Relaxed structures: BaCaS2

In BaCaS2, a fraction x of the S atoms was replaced by Se. Every composition used one cell of 12 atoms with 6 of these sites, and the atoms and the lattice relaxed.

BaCaS2 (started in R-3m), relaxed in N12-SX (VASP):
{"group": "C2/m", "cell": {"a": 7.394, "b": 4.268, "c": 7.45, "beta": 109.32}, "sites": [["Ba", "2a", 0, 0, 0], ["Ca", "2d", 0, 0.5, 0.5], ["S", "4i", 0.2411, 0, 0.7232]]}

Ba3Ca3SeS5 (Cm), relaxed in PBEsol (our DFT code):
{"group": "Cm", "cell": {"a": 7.362, "b": 12.748, "c": 7.404, "beta": 109.36}, "sites": [["Ba", "2a", 0.1632, 0.5, 0.0044], ["Ba", "4b", 0.1701, 0.1691, 0.0026], ["Ca", "2a", 0.1731, 0, 0.497], ["Ca", "4b", 0.1621, 0.3295, 0.4981], ["S", "2a", 0.4245, 0, 0.2763], ["S", "4b", 0.4078, 0.1667, 0.7231], ["S", "4b", 0.426, 0.3341, 0.2764], ["Se", "2a", 0.407, 0.5, 0.722]]}

Ba3Ca3SeS5 (Cm), relaxed in r2SCAN-L (VASP):
{"group": "Cm", "cell": {"a": 7.419, "b": 12.848, "c": 7.464, "beta": 109.36}, "sites": [["Ba", "2a", 0.17, 0.5, 0.9954], ["Ba", "4b", 0.1633, 0.1691, 0.9975], ["Ca", "2a", 0.1601, 0, 0.5031], ["Ca", "4b", 0.1712, 0.3295, 0.5017], ["S", "2a", 0.4089, 0.5, 0.7234], ["S", "4b", 0.4072, 0.1661, 0.7232], ["S", "4b", 0.4256, 0.3334, 0.2774], ["Se", "2a", 0.4266, 0, 0.2786]]}

Ba3Ca3SeS5 (Cm), relaxed in HSE06 (VASP):
{"group": "Cm", "cell": {"a": 7.453, "b": 12.905, "c": 7.492, "beta": 109.38}, "sites": [["Ba", "2a", 0.1635, 0.5, 0.0046], ["Ba", "4b", 0.1699, 0.1691, 0.0023], ["Ca", "2a", 0.1731, 0, 0.497], ["Ca", "4b", 0.1622, 0.3295, 0.4983], ["S", "2a", 0.424, 0, 0.2751], ["S", "4b", 0.4082, 0.1666, 0.7242], ["S", "4b", 0.4257, 0.3338, 0.2753], ["Se", "2a", 0.4072, 0.5, 0.723]]}

BaCaSeS (P1), relaxed in PBEsol (our DFT code):
12
Lattice="0.0006 7.4585 -0.0044 6.4571 3.7298 -0.0044 0.0027 2.4903 -7.0682" pbc="T T T"
Ba 2.124 6.238 -7.057
Ba 4.276 9.969 -7.05
Ba 0.067 9.912 -7.043
S 2.153 3.742 -5.121
Se 4.321 7.461 -5.115
S 6.455 11.187 -5.126
Ca 4.255 4.949 -3.555
Ca 0.099 5.031 -3.559
Ca 2.106 8.671 -3.552
S 2.163 6.216 -1.957
Se 6.44 6.213 -1.964
Se 4.307 9.947 -1.967

BaCaSeS (P1), relaxed in LDA (GPAW):
12
Lattice="0.0008 7.3911 -0.0039 6.399 3.6962 -0.004 0.0025 2.4674 -7.0064" pbc="T T T"
Ba 2.106 6.181 -6.994
Ba 0.065 9.822 -6.984
Ba 4.238 9.878 -6.988
S 2.133 3.707 -5.062
Se 4.284 7.394 -5.056
S 6.394 11.086 -5.067
Ca 4.218 4.904 -3.524
Ca 0.096 4.984 -3.526
Ca 2.089 8.594 -3.522
S 2.146 6.16 -1.953
Se 6.381 6.158 -1.96
Se 4.268 9.856 -1.962

BaCaSeS (P1), relaxed in r2SCAN-L (VASP):
12
Lattice="0.0003 7.5214 -0.0043 6.511 3.761 -0.0044 0.0026 2.5112 -7.1296" pbc="T T T"
Ba 2.142 6.29 -7.119
Ba 0.066 9.996 -7.103
Ba 4.312 10.053 -7.112
S 2.172 3.775 -5.162
Se 4.354 7.524 -5.156
S 6.511 11.28 -5.168
Ca 4.29 4.99 -3.585
Ca 0.1 5.074 -3.589
Ca 2.124 8.743 -3.582
S 2.178 6.269 -1.977
Se 6.496 6.265 -1.985
Se 4.343 10.032 -1.987

BaCaSeS (P1), relaxed in N12-SX (VASP):
12
Lattice="0.0012 7.548 -0.0055 6.5336 3.775 -0.0055 0.0034 2.5212 -7.161" pbc="T T T"
Ba 2.151 6.314 -7.152
Ba 0.068 10.032 -7.134
Ba 4.329 10.09 -7.146
S 2.181 3.79 -5.189
S 0.003 7.546 -5.191
Se 4.369 7.552 -5.183
Ca 4.303 5.009 -3.601
Ca 0.105 5.095 -3.607
Ca 2.13 8.773 -3.599
S 2.184 6.291 -1.984
Se 6.52 6.288 -1.992
Se 4.359 10.067 -1.994

BaCaSeS (P1), relaxed in HSE06 (VASP):
12
Lattice="0.0011 7.5527 -0.005 6.5377 3.7774 -0.005 0.0031 2.5223 -7.1543" pbc="T T T"
Ba 2.152 6.317 -7.145
Ba 0.067 10.039 -7.128
Ba 4.332 10.095 -7.139
S 2.182 3.791 -5.191
Se 4.372 7.556 -5.185
S 6.54 11.328 -5.198
Ca 4.308 5.013 -3.597
Ca 0.099 5.094 -3.602
Ca 2.134 8.78 -3.595
S 2.186 6.295 -1.974
Se 6.524 6.291 -1.982
Se 4.362 10.074 -1.984

Ba3Ca3Se5S (Cm), relaxed in PBEsol (our DFT code):
{"group": "Cm", "cell": {"a": 7.551, "b": 13.076, "c": 7.581, "beta": 109.4}, "sites": [["Ba", "2a", 0.3296, 0, 0.0038], ["Ba", "4b", 0.3367, 0.3357, 0.0028], ["Ca", "2a", 0.3401, 0.5, 0.4968], ["Ca", "4b", 0.3287, 0.1629, 0.4974], ["S", "2a", 0.0916, 0, 0.2756], ["Se", "2a", 0.0739, 0.5, 0.7236], ["Se", "4b", 0.0747, 0.1677, 0.7235], ["Se", "4b", 0.0923, 0.3334, 0.2764]]}

Ba3Ca3Se5S (Cm), relaxed in r2SCAN-L (VASP):
{"group": "Cm", "cell": {"a": 7.617, "b": 13.192, "c": 7.651, "beta": 109.39}, "sites": [["Ba", "2a", 0.3296, 0, 0.004], ["Ba", "4b", 0.3366, 0.3357, 0.0027], ["Ca", "2a", 0.3402, 0.5, 0.4969], ["Ca", "4b", 0.3287, 0.1629, 0.4975], ["S", "2a", 0.0917, 0, 0.2759], ["Se", "2a", 0.0736, 0.5, 0.7231], ["Se", "4b", 0.0747, 0.1675, 0.723], ["Se", "4b", 0.0924, 0.3333, 0.2768]]}

Ba3Ca3Se5S (Cm), relaxed in HSE06 (VASP):
{"group": "Cm", "cell": {"a": 7.647, "b": 13.24, "c": 7.676, "beta": 109.41}, "sites": [["Ba", "2a", 0.3298, 0, 0.004], ["Ba", "4b", 0.3365, 0.3357, 0.0025], ["Ca", "2a", 0.34, 0.5, 0.4968], ["Ca", "4b", 0.3288, 0.163, 0.4976], ["S", "2a", 0.0912, 0, 0.2744], ["Se", "2a", 0.074, 0.5, 0.7246], ["Se", "4b", 0.0751, 0.1674, 0.7245], ["Se", "4b", 0.092, 0.3333, 0.2754]]}

BaCaSe2 (started in R-3m), relaxed in r2SCAN-L (VASP):
{"group": "C2/m", "cell": {"a": 7.666, "b": 4.427, "c": 7.699, "beta": 109.39}, "sites": [["Ba", "2a", 0, 0, 0], ["Ca", "2d", 0, 0.5, 0.5], ["Se", "4i", 0.2412, 0, 0.7234]]}

BaCaSe2 (started in R-3m), relaxed in N12-SX (VASP):
{"group": "C2/m", "cell": {"a": 7.691, "b": 4.439, "c": 7.73, "beta": 109.38}, "sites": [["Ba", "2a", 0, 0, 0], ["Ca", "2d", 0, 0.5, 0.5], ["Se", "4i", 0.2412, 0, 0.7237]]}
